Computed properties of In2V2O3S3 (C2)

The starting structure is that of In2O3 (R-3c), with half of the O replaced by S and half of the In replaced by V in one ordered arrangement.

We optimised the atoms and lattice with plane-wave PBE, keeping the symmetry. We then ran r2SCAN on the result. For comparison we relaxed it with the machine-learned potential CHGNet 0.3.0.

Computing times, on virtual CPUs of a shared Intel Xeon (Granite Rapids) server
Method | k-points | One run
PBE | 6×6×6 | 74 s on 8 CPUs
r2SCAN | 6×6×6 | 2.6 min on 4 CPUs
HSE03 | 3×3×3 | 4.4 min on 4 CPUs
CHGNet 0.3.0 | n/a | under 1 s on 1 CPU
One run is the wall time to compute the 10-atom cell from scratch, at fixed geometry with those k-points, plus any analysis of its bands, orbitals and charges, which differs between methods.

The formation energy's elemental references include the S8 molecule. The density of states is a broadened average over interpolated bands, and can be 20% or more from the value at the Fermi level itself. Bulk In2V2O3S3 was computed with parallel spins. At its relaxed geometry under PBE, the lower of two antiparallel starts ends within 15 meV per magnetic atom, so the true order is left open.

data_In2V2O3S3
_symmetry_space_group_name_H-M 'C2'
_symmetry_Int_Tables_number 5
_cell_length_a 10.825
_cell_length_b 5.761
_cell_length_c 6.269
_cell_angle_alpha 90
_cell_angle_beta 119.28
_cell_angle_gamma 90
loop_
_atom_site_label
_atom_site_fract_x
_atom_site_fract_y
_atom_site_fract_z
O1 0.2601 0.5296 0.0986
O2 0 0.4768 0
S1 0 0.4646 0.5
S2 0.1201 0.0751 0.2702
V1 0.367 0.7764 0.072
In1 0.1549 0.6481 0.3253

Property | Method and value
Formation energy (eV/atom) | PBE gives −1.206
Bulk modulus (GPa) | CHGNet 0.3.0 gives 58
Density of states within 0.4 eV of E_F (states/eV per atom) | PBE gives 0.39, r2SCAN gives 0.25

At 0 K, CHGNet 0.3.0 finds a vibration that is very soft or unstable.